Relaxed structures: Na6MgO4

In Na6MgO4, one O atom in 16 (6-fold site) was replaced by N, F or Cl. All runs used one cell of 44 atoms, in which the atoms and the lattice relaxed.

N substituting for O (6-fold site) in Na6MgO4 (P63mc), 1 in 16, spin-polarized, relaxed in PBE:
44
Lattice="7.711 0 0 -3.8555 6.6797 0.0052 0 0.0095 11.8294" pbc="T T T"
O 0 4.421 0.327
O 2.222 1.272 0.606
O 5.489 1.272 0.606
O 3.856 4.135 0.643
Mg 3.856 2.225 1.287
Na -1.543 3.631 1.91
Na 1.543 3.631 1.91
Na 0 6.155 1.88
Na 1.667 0.901 2.907
Na 6.044 0.901 2.907
Na 3.856 4.836 2.963
O 3.856 2.236 3.252
N 0 2.495 3.623
O -1.639 5.426 3.59
O 1.639 5.426 3.59
Mg 0 4.502 4.263
Na 2.361 3.068 4.843
Na 5.35 3.068 4.843
Na 3.856 0.547 4.854
Na -2.242 5.748 5.878
Na 2.242 5.748 5.878
Na 0 1.853 5.977
O 0 4.435 6.232
O 3.856 4.13 6.547
O 2.218 1.267 6.572
O 5.493 1.267 6.572
Mg 3.856 2.235 7.219
Na -1.494 3.61 7.825
Na 1.494 3.61 7.825
Na 0 6.171 7.808
Na 1.632 0.948 8.867
Na 6.079 0.948 8.867
Na 3.856 4.811 8.85
O 3.856 2.255 9.188
O 0 2.563 9.504
O -1.642 5.409 9.517
O 1.642 5.409 9.517
Mg 0 4.457 10.179
Na 3.856 0.529 10.759
Na 2.37 3.095 10.775
Na 5.341 3.095 10.775
Na 0 1.903 11.828
Na -2.241 5.76 11.797
Na 2.241 5.76 11.797

F substituting for O (6-fold site) in Na6MgO4 (P63mc), 1 in 16, relaxed in PBE:
44
Lattice="7.7786 0 0 -3.8893 6.6929 0.0039 0 0.0069 11.8815" pbc="T T T"
O 0 4.408 0.315
O 3.889 4.115 0.637
O 2.238 1.28 0.655
O 5.541 1.28 0.655
Mg 3.889 2.216 1.313
Na -1.573 3.646 1.825
Na 1.573 3.646 1.825
Na 0 6.127 1.85
Na 1.707 0.84 2.919
Na 6.071 0.84 2.919
Na 3.889 4.836 2.932
O 3.889 2.225 3.295
F 0 2.612 3.591
O -1.646 5.322 3.589
O 1.646 5.322 3.589
Mg 0 4.545 4.311
Na 3.889 0.599 4.934
Na 2.445 3.148 4.927
Na 5.334 3.148 4.927
Na -2.305 5.799 5.907
Na 2.305 5.799 5.907
Na 0 1.886 6.111
O 0 4.382 6.245
O 2.25 1.301 6.578
O 5.528 1.301 6.578
O 3.889 4.143 6.605
Mg 3.889 2.245 7.281
Na 0 6.155 7.842
Na -1.515 3.636 7.877
Na 1.515 3.636 7.877
Na 1.645 0.94 8.889
Na 6.134 0.94 8.889
Na 3.889 4.844 8.895
O 3.889 2.24 9.242
O 0 2.562 9.526
O -1.643 5.414 9.557
O 1.643 5.414 9.557
Mg 0 4.454 10.223
Na 3.889 0.519 10.805
Na 2.404 3.091 10.817
Na 5.374 3.091 10.817
Na 0 1.877 11.835
Na -2.291 5.788 11.82
Na 2.291 5.788 11.82

Cl substituting for O (6-fold site) in Na6MgO4 (P63mc), 1 in 16, spin-polarized, relaxed in PBE:
44
Lattice="7.8981 0 0 -3.949 6.742 0.0771 0 0.1378 11.9834" pbc="T T T"
O 0 4.319 0.343
O 2.321 1.243 0.632
O 5.577 1.243 0.632
O 3.949 4.132 0.679
Mg 3.949 2.214 1.313
Na -1.647 3.674 1.84
Na 1.647 3.674 1.84
Na 0 6.066 1.766
Na 1.953 0.724 2.867
Na 5.945 0.724 2.867
Na 3.949 4.866 2.974
O 3.949 2.229 3.317
Cl 0 2.267 3.745
O -1.682 5.314 3.652
O 1.682 5.314 3.652
Mg 0 4.766 4.461
Na 2.482 3.245 4.997
Na 5.416 3.245 4.997
Na 3.949 0.784 5.118
Na -2.346 5.956 6.036
Na 2.346 5.956 6.036
O 0 4.628 6.386
Na 0 2.027 6.508
O 2.312 1.442 6.703
O 5.586 1.442 6.703
O 3.949 4.302 6.688
Mg 3.949 2.416 7.409
Na -1.553 3.853 8.009
Na 1.553 3.853 8.009
Na 0 6.357 8.003
Na 1.683 1.076 9.004
Na 6.215 1.076 9.004
Na 3.949 5.025 9.018
O 3.949 2.428 9.365
O 0 2.717 9.573
O -1.649 5.571 9.705
O 1.649 5.571 9.705
Mg 0 4.592 10.352
Na 3.949 0.665 10.877
Na 2.447 3.24 10.934
Na 5.451 3.24 10.934
Na -2.368 5.97 11.904
Na 2.368 5.97 11.904
Na 0 2.02 11.959
